Relaxed structures: FeCoNiB3

One point defect at a time was put into FeCoNiB3: B vacancy (site 4 of 6); Ni vacancy (site 1 of 2); Ni vacancy (site 2 of 2). The perfect cell has 36 atoms. Its lattice was held, and the atoms relaxed.

A neutral B vacancy (site 4 of 6) in FeCoNiB3 (Cm), 36-atom cell, spin-polarized, relaxed in r2SCAN (doubtful):
35
Lattice="-3.6313 -4.3453 0.0004 3.6313 -4.3453 -0.0004 -0.0009 0 8.919" pbc="T T T"
Fe -1.033 -5.788 0.731
Fe 2.601 -4.345 0.729
Fe -1.033 -2.902 0.731
B 0.518 -7.237 0.769
B 0.524 -4.345 0.775
B 0.518 -1.453 0.769
B -0.536 -7.235 2.24
B -0.536 -1.455 2.24
Co 1.01 -5.796 2.256
Co -2.627 -4.345 2.253
B -0.527 -4.345 2.255
Co 1.01 -2.895 2.256
B 0.525 -7.241 3.712
Co -1.008 -5.778 3.723
B 0.517 -4.345 3.739
Co 2.611 -4.345 3.731
Co -1.008 -2.913 3.723
B 0.525 -1.45 3.712
B -0.518 -7.208 5.202
Ni 1.043 -5.774 5.179
Ni -2.622 -4.345 5.181
Ni 1.043 -2.917 5.179
B -0.518 -1.483 5.202
B 0.498 -4.345 6.627
B 0.524 -7.247 6.674
Fe -1.024 -5.792 6.692
Fe 2.586 -4.345 6.686
Fe -1.024 -2.899 6.692
B 0.524 -1.444 6.674
B -0.514 -7.235 8.168
Ni 1.039 -5.787 8.175
Ni -2.589 -4.345 8.167
B -0.513 -4.345 8.153
Ni 1.039 -2.903 8.175
B -0.514 -1.455 8.168

A neutral B vacancy (site 4 of 6) in FeCoNiB3 (Cm), 36-atom cell, spin-polarized, relaxed in PBEsol:
35
Lattice="-3.6008 -4.2448 0.0019 3.6008 -4.2448 -0.0019 -0.0047 0 9.0406" pbc="T T T"
Fe -1.007 -5.656 0.724
Fe 2.604 -4.245 0.724
Fe -1.007 -2.834 0.724
B 0.521 -7.075 0.784
B 0.523 -4.245 0.784
B 0.521 -1.415 0.784
B -0.544 -7.066 2.269
Co 0.989 -5.652 2.274
Co -2.612 -4.245 2.292
B -0.548 -4.245 2.278
Co 0.989 -2.838 2.274
B -0.544 -1.423 2.269
B 0.526 -7.07 3.758
Co -0.997 -5.667 3.774
B 0.486 -4.245 3.785
Co 2.591 -4.245 3.791
Co -0.997 -2.823 3.774
B 0.526 -1.42 3.758
B -0.529 -7.034 5.276
Ni 1.019 -5.628 5.259
Ni -2.596 -4.245 5.261
Ni 1.019 -2.862 5.259
B -0.529 -1.456 5.276
B 0.485 -4.245 6.724
B 0.532 -7.073 6.761
Fe -0.997 -5.672 6.806
Fe 2.593 -4.245 6.777
Fe -0.997 -2.818 6.806
B 0.532 -1.417 6.761
B -0.524 -7.067 8.278
Ni 1.021 -5.647 8.287
Ni -2.582 -4.245 8.274
B -0.527 -4.245 8.266
Ni 1.021 -2.842 8.287
B -0.524 -1.422 8.278

A neutral Ni vacancy (site 1 of 2) in FeCoNiB3 (Cm), 36-atom cell, spin-polarized, relaxed in r2SCAN:
35
Lattice="-3.6313 -4.3453 0.0004 3.6313 -4.3453 -0.0004 -0.0009 0 8.919" pbc="T T T"
Fe -1.058 -5.775 0.713
Fe 2.617 -4.345 0.675
Fe -1.058 -2.916 0.713
B 0.51 -7.252 0.757
B 0.516 -4.345 0.755
B 0.51 -1.439 0.757
B -0.538 -7.241 2.218
Co 1.009 -5.785 2.25
Co -2.64 -4.345 2.229
B -0.546 -4.345 2.21
Co 1.009 -2.906 2.25
B -0.538 -1.449 2.218
B 0.518 -7.241 3.69
Co -1.02 -5.792 3.738
B 0.507 -4.345 3.69
Co -1.02 -2.899 3.738
B 0.518 -1.45 3.69
Co 2.625 -4.345 3.751
B -0.517 -7.235 5.209
Ni 1.046 -5.788 5.181
Ni -2.601 -4.345 5.202
B -0.522 -4.345 5.215
Ni 1.046 -2.903 5.181
B -0.517 -1.455 5.209
B 0.507 -7.241 6.699
Fe -1.053 -5.773 6.706
B 0.514 -4.345 6.699
Fe 2.625 -4.345 6.734
Fe -1.053 -2.917 6.706
B 0.507 -1.45 6.699
B -0.471 -7.268 8.178
Ni 1.051 -5.839 8.178
B -0.482 -4.345 8.177
Ni 1.051 -2.852 8.178
B -0.471 -1.422 8.178

A neutral Ni vacancy (site 1 of 2) in FeCoNiB3 (Cm), 36-atom cell, spin-polarized, relaxed in PBEsol:
35
Lattice="-3.6008 -4.2448 0.0019 3.6008 -4.2448 -0.0019 -0.0047 0 9.0406" pbc="T T T"
Fe -1.018 -5.65 0.691
Fe 2.601 -4.245 0.69
Fe -1.018 -2.84 0.691
B 0.524 -7.106 0.761
B 0.509 -4.245 0.767
B 0.524 -1.384 0.761
B -0.547 -7.072 2.241
B -0.552 -4.245 2.236
B -0.547 -1.417 2.241
Co 0.986 -5.665 2.268
Co -2.617 -4.245 2.258
Co 0.986 -2.825 2.268
B 0.506 -7.074 3.735
B 0.506 -4.245 3.735
B 0.506 -1.415 3.735
Co -1.015 -5.659 3.795
Co 2.591 -4.245 3.794
Co -1.015 -2.831 3.795
B -0.526 -7.072 5.286
Ni 1.026 -5.663 5.275
Ni -2.58 -4.245 5.292
B -0.53 -4.245 5.291
Ni 1.026 -2.827 5.275
B -0.526 -1.418 5.286
B 0.526 -7.106 6.801
Fe -1.016 -5.651 6.813
B 0.506 -4.245 6.794
Fe 2.611 -4.245 6.818
Fe -1.016 -2.839 6.813
B 0.526 -1.384 6.801
B -0.482 -7.13 8.294
Ni 1.022 -5.711 8.281
B -0.525 -4.245 8.292
Ni 1.022 -2.779 8.281
B -0.482 -1.36 8.294

A neutral Ni vacancy (site 2 of 2) in FeCoNiB3 (Cm), 36-atom cell, spin-polarized, relaxed in r2SCAN:
35
Lattice="-3.6313 -4.3453 0.0004 3.6313 -4.3453 -0.0004 -0.0009 0 8.919" pbc="T T T"
Fe -1.043 -5.783 0.727
Fe 2.594 -4.345 0.731
Fe -1.043 -2.907 0.727
B 0.509 -7.241 0.764
B 0.522 -4.345 0.775
B 0.509 -1.449 0.764
B -0.541 -7.239 2.235
B -0.533 -4.345 2.239
B -0.541 -1.452 2.235
Co 1.01 -5.807 2.269
Co -2.641 -4.345 2.272
Co 1.01 -2.884 2.269
B 0.513 -7.259 3.709
B 0.537 -4.345 3.699
B 0.513 -1.432 3.709
Co -1.031 -5.736 3.772
Co 2.643 -4.345 3.778
Co -1.031 -2.954 3.772
B -0.479 -7.28 5.2
Ni 1.05 -5.852 5.167
B -0.473 -4.345 5.207
Ni 1.05 -2.839 5.167
B -0.479 -1.411 5.2
Fe 2.598 -4.345 6.639
B 0.503 -7.257 6.674
Fe -1.051 -5.769 6.658
B 0.52 -4.345 6.683
Fe -1.051 -2.921 6.658
B 0.503 -1.434 6.674
Ni -2.598 -4.345 8.143
B -0.516 -7.246 8.169
Ni 1.042 -5.797 8.167
B -0.518 -4.345 8.165
Ni 1.042 -2.894 8.167
B -0.516 -1.445 8.169

A neutral Ni vacancy (site 2 of 2) in FeCoNiB3 (Cm), 36-atom cell, spin-polarized, relaxed in PBEsol:
35
Lattice="-3.6008 -4.2448 0.0019 3.6008 -4.2448 -0.0019 -0.0047 0 9.0406" pbc="T T T"
Fe -1.008 -5.657 0.728
Fe 2.599 -4.245 0.721
Fe -1.008 -2.833 0.728
B 0.516 -7.072 0.782
B 0.518 -4.245 0.785
B 0.516 -1.418 0.782
B -0.547 -7.069 2.263
Co 0.99 -5.666 2.299
Co -2.622 -4.245 2.298
B -0.551 -4.245 2.269
Co 0.99 -2.824 2.299
B -0.547 -1.421 2.263
B 0.513 -7.101 3.758
Co -1.024 -5.63 3.827
B 0.506 -4.245 3.752
Co 2.611 -4.245 3.812
Co -1.024 -2.86 3.827
B 0.513 -1.389 3.758
B -0.488 -7.143 5.274
Ni 1.025 -5.711 5.258
B -0.537 -4.245 5.277
Ni 1.025 -2.778 5.258
B -0.488 -1.347 5.274
B 0.524 -7.11 6.755
Fe -1.013 -5.655 6.751
B 0.505 -4.245 6.765
Fe 2.605 -4.245 6.763
Fe -1.013 -2.835 6.751
B 0.524 -1.38 6.755
B -0.525 -7.068 8.284
Ni 1.02 -5.665 8.268
Ni -2.583 -4.245 8.256
B -0.527 -4.245 8.278
Ni 1.02 -2.825 8.268
B -0.525 -1.421 8.284
